Relaxed structures: Cd2ZnS2Se

Films of Cd2ZnS2Se with (010) faces were cut to different thicknesses. Each has the bulk's composition, and bare surfaces. Indices refer to the conventional cell of the ordered crystal (Imm2). The in-plane lattice was held at the bulk's, and all atoms relaxed.

The (010) surface of Cd2ZnS2Se (Imm2), 6.1 Å film, relaxed in PBEsol (Quantum ESPRESSO):
6
Lattice="4.069 0 0 0 5.7949 0 0 0 17.0924" pbc="T T F"
S 2.034 1.531 6.481
Cd 0 0.234 6.9
Zn 2.034 2.593 8.546
Se 0 4.018 8.546
Cd 0 0.234 10.193
S 2.034 1.531 10.611

The (010) surface of Cd2ZnS2Se (Imm2), 12.2 Å film, relaxed in PBEsol (Quantum ESPRESSO):
12
Lattice="4.069 0 0 0 5.7949 0 0 0 23.1713" pbc="T T F"
S 2.034 1.575 6.448
Cd 0 0.33 7.004
Zn 2.034 2.718 8.432
Se 0 4.098 8.594
S 2.034 1.457 10.426
Cd 0 5.759 10.662
Cd 2.034 2.861 12.51
S 0 4.354 12.746
Se 2.034 1.2 14.577
Zn 0 5.616 14.739
Cd 2.034 3.227 16.167
S 0 4.472 16.723

The (010) surface of Cd2ZnS2Se (Imm2), 18.2 Å film, relaxed in PBEsol (Quantum ESPRESSO):
18
Lattice="4.069 0 0 0 5.7949 0 0 0 29.2502" pbc="T T F"
S 2.034 1.605 6.451
Cd 0 0.356 6.992
Zn 2.034 2.74 8.442
Se 0 4.122 8.577
S 2.034 1.492 10.442
Cd 0 5.792 10.629
Cd 2.034 2.877 12.557
S 0 4.368 12.7
Se 2.034 1.24 14.625
Zn 0 5.657 14.625
S 0 4.368 16.55
Cd 2.034 2.877 16.693
Cd 0 5.792 18.622
S 2.034 1.492 18.808
Se 0 4.122 20.673
Zn 2.034 2.74 20.808
Cd 0 0.356 22.259
S 2.034 1.605 22.799
